Crystal record: MnCrGe2 (Fm-3m)

This crystal was built from MnCoGa2 (Fm-3m) by replacing Co by Cr, then replacing Ga by Ge.

The geometry is from LDA (VASP, 500 eV cutoff) under symmetry constraints. Single-point runs followed with r2SCAN+rVV10 (VASP). Values from the machine-learned potential MACE-MPA-0 follow a separate relaxation.

Computing times, on virtual CPUs of a shared server
Method | k-points | One run
LDA (VASP) | 10×10×10 | 80 s on 1 CPU
r2SCAN+rVV10 (VASP) | 10×10×10 | 25 min on 1 CPU
MACE-MPA-0 | n/a | under 1 s on 1 CPU
One run is the wall time to compute the 4-atom cell from scratch, at fixed geometry with those k-points, plus any analysis of its bands, orbitals and charges, which differs between methods.

The formation energy's elemental references include antiferromagnetic fcc Mn. Bulk MnCrGe2 was computed with parallel spins. At its relaxed geometry under LDA, one antiparallel start ends about 60 meV per magnetic atom higher, and no other order was tried.

The crystal is cubic (Fm-3m). Its primitive cell in JSON:
{"lattice_angstrom": [[2.0525, 2.9027, -2.0525], [2.0525, 2.9027, 2.0525], [4.105, 0.0, 0.0]], "species": ["Mn", "Cr", "Ge", "Ge"], "fractional": [[0.5, 0.5, 0.5], [0.0, 0.0, 0.0], [0.75, 0.75, 0.75], [0.25, 0.25, 0.25]]}

Method | Formation energy (eV/atom) | Spin moment per atom (μB) | Volume per atom (Å³) | Bulk modulus (GPa)
LDA | 0.090 | 0.60 | 12.23 | 191
MACE-MPA-0 | 0.114 | n/a | 13.94 | 54
r2SCAN+rVV10 | n/a | 0.72 | n/a | n/a

It has no band gap in LDA, and the states at the Fermi level are mainly Cr d and Mn d. Local-orbital LDA in the program CP2K has no result, as it didn't converge within the allowed steps.

At 0 K, LDA finds no imaginary vibration at the zone centre, though MACE-MPA-0 finds it unstable, with imaginary vibration in a supercell of 32 atoms (down to 48i cm⁻¹). In LDA it is unstable against its elements.